Computed properties of Ti12Mo2FeNi (Cmmm)

Ti12Mo2FeNi was built from Ti6MoFe (I4/mmm) by replacing 50% of the Fe by Ni in an ordered pattern.

How was it computed?
We optimised the atoms and lattice with plane-wave r2SCAN in VASP, keeping the symmetry. We then ran BEEF-vdW (VASP) on the result. For comparison we relaxed it with PBEsol (VASP) and the machine-learned potential PET-OMat-S.

Computing times, on virtual CPUs of a shared Intel Xeon server
Method | k-points | One run
r2SCAN (VASP) | 5×6×6 | not given
r2SCAN (GPAW) | 5×6×6 | 17 min on 8 CPUs
PBEsol (VASP) | 5×6×6 | not given
BEEF-vdW (VASP) | 5×6×6 | not given
PET-OMat-S | n/a | under 1 s on 1 CPU
One run is the wall time to compute the 16-atom cell from scratch, at fixed geometry with those k-points, plus any analysis of its bands, orbitals and charges, which differs between methods.

The properties listed below are for a state with no moment on Fe or Ni. BEEF-vdW is a GGA with nonlocal correlation for dispersion forces, fitted with surface chemistry in mind. The density of states is a broadened average over interpolated bands, and can be 20% or more from the value at the Fermi level itself.

Where are the atoms?
Orthorhombic, Cmmm (No. 65), with a = 6.162 Å, b = 13.354 Å, c = 6.159 Å
Ti 4j (0, 0.2532, 1/2), 4i (0, 0.2475, 0), 16r (0.255, 0.1109, 0.245)
Ni 2d (0, 0, 1/2)
Fe 2b (0, 1/2, 0)
Mo 2a (0, 0, 0), 2c (0, 1/2, 1/2)

What does the calculation predict?
Formation energy (eV/atom): r2SCAN gives −0.060, PBEsol gives −0.110, PET-OMat-S gives −0.106
Volume per atom (Å³): r2SCAN gives 15.84, PBEsol gives 15.27, PET-OMat-S gives 15.92
Bulk modulus (GPa): PET-OMat-S gives 121
Density of states within 0.4 eV of E_F (states/eV per atom): r2SCAN gives 1.28, PBEsol gives 1.35, BEEF-vdW gives 1.40

It has no band gap in r2SCAN, and the states at the Fermi level are mainly Ti d.

What is known of its stability?
At 0 K, PET-OMat-S finds no imaginary vibration in a supercell of 64 atoms. Its r2SCAN energy of mixing from Ti6MoFe and Ti6MoNi in the I4/mmm structure is −5 meV/atom.